Relaxed structures: Ta

The outermost plane of Ta on both faces of a (110) film of Ta was replaced by Ti, Nb or Mo. The film has 4 atoms in its cell. They relaxed, at the in-plane lattice that an earlier step gave it.

A (110) film of Ta, about 9 Å thick, relaxed in PBE (VASP):
4
Lattice="2.8742 0 0 -0.9581 2.7098 0 0 0 20.04" pbc="T T F"
Ta 0.958 1.355 6.606
Ta 0 0 8.848
Ta 0.958 1.355 11.193
Ta 0 0 13.434

A (110) film of Ta, about 9 Å thick, with Ti for the outermost Ta, spin-polarized, relaxed in PBE (VASP):
4
Lattice="2.8742 0 0 -0.9581 2.7098 0 0 0 19.8323" pbc="T T F"
Ti 0.958 1.355 6.561
Ta 0 0 8.732
Ta 0.958 1.355 11.1
Ti 0 0 13.271

A (110) film of Ta, about 9 Å thick, with Nb for the outermost Ta, relaxed in PBE (VASP):
4
Lattice="2.8742 0 0 -0.9581 2.7098 0 0 0 19.8323" pbc="T T F"
Nb 0.958 1.355 6.512
Ta 0 0 8.744
Ta 0.958 1.355 11.088
Nb 0 0 13.32

A (110) film of Ta, about 9 Å thick, with Mo for the outermost Ta, relaxed in PBE (VASP):
4
Lattice="2.8742 0 0 -0.9581 2.7098 0 0 0 19.8323" pbc="T T F"
Mo 0.958 1.355 6.644
Ta 0 0 8.722
Ta 0.958 1.355 11.11
Mo 0 0 13.188
